Relaxed structures: TiNbN2

Films of TiNbN2 with (11-20) faces were cut to different thicknesses. Each has the bulk's composition, and bare surfaces. The in-plane lattice was held at the bulk's, and all atoms relaxed.

The (11-20) surface of TiNbN2 (P-6m2), 4.4 Å film, relaxed in PBE (Quantum ESPRESSO):
12
Lattice="5.3529 0 0 0 5.133 0 0 0 15.9643" pbc="T T F"
N 1.323 2.567 6.568
N 4.029 2.567 6.568
Nb 2.676 3.994 6.61
Ti 0 1.151 6.654
N 1.303 0.005 7.982
N 4.05 0.005 7.982
Nb 2.676 1.572 7.982
Ti 0 3.524 7.982
Ti 0 1.151 9.31
N 1.323 2.567 9.396
N 4.029 2.567 9.396
Nb 2.676 3.994 9.355

The (11-20) surface of TiNbN2 (P-6m2), 5.9 Å film, relaxed in PBE (Quantum ESPRESSO):
16
Lattice="5.3529 0 0 0 5.133 0 0 0 17.4464" pbc="T T F"
N 1.331 2.558 6.576
N 4.022 2.558 6.576
Nb 2.676 4.022 6.579
Ti 0 1.138 6.672
Ti 0 3.503 7.933
N 1.33 5.124 7.908
N 4.023 5.124 7.908
Nb 2.676 1.639 7.965
Ti 0 0.936 9.514
N 1.33 2.557 9.539
N 4.023 2.557 9.539
Nb 2.676 4.205 9.482
Ti 0 3.705 10.775
Nb 2.676 1.455 10.867
N 1.331 5.125 10.87
N 4.022 5.125 10.87

The (11-20) surface of TiNbN2 (P-6m2), 7.4 Å film, relaxed in PBE (Quantum ESPRESSO):
20
Lattice="5.3529 0 0 0 5.133 0 0 0 18.9285" pbc="T T F"
N 1.338 2.563 6.575
N 4.015 2.563 6.575
Nb 2.676 4.036 6.567
Ti 0 1.143 6.656
Ti 0 3.473 7.944
N 1.325 5.118 7.925
N 4.028 5.118 7.925
Nb 2.676 1.638 7.978
Ti 0 0.934 9.464
N 1.327 2.559 9.464
N 4.026 2.559 9.464
Nb 2.676 4.237 9.464
Nb 2.676 1.638 10.95
Ti 0 3.473 10.985
N 1.325 5.118 11.003
N 4.028 5.118 11.003
Ti 0 1.143 12.272
N 1.338 2.563 12.353
N 4.015 2.563 12.353
Nb 2.676 4.036 12.362

The (11-20) surface of TiNbN2 (P-6m2), 8.9 Å film, relaxed in PBE (Quantum ESPRESSO):
24
Lattice="5.3529 0 0 0 5.133 0 0 0 20.4107" pbc="T T F"
Ti 0 1.142 6.645
N 1.333 2.567 6.567
N 4.02 2.567 6.567
Nb 2.676 4.042 6.579
N 1.322 5.121 7.922
N 4.03 5.121 7.922
Nb 2.676 1.656 7.974
Ti 0 3.457 7.95
Ti 0 0.887 9.448
N 1.322 2.557 9.481
N 4.031 2.557 9.481
Nb 2.676 4.257 9.471
Nb 2.676 1.691 10.94
N 1.322 5.124 10.929
N 4.031 5.124 10.929
Ti 0 3.453 10.962
Nb 2.676 4.223 12.436
Ti 0 0.89 12.46
N 1.322 2.554 12.489
N 4.03 2.554 12.489
N 1.333 0 13.844
N 4.02 0 13.844
Nb 2.676 1.475 13.831
Ti 0 3.709 13.765
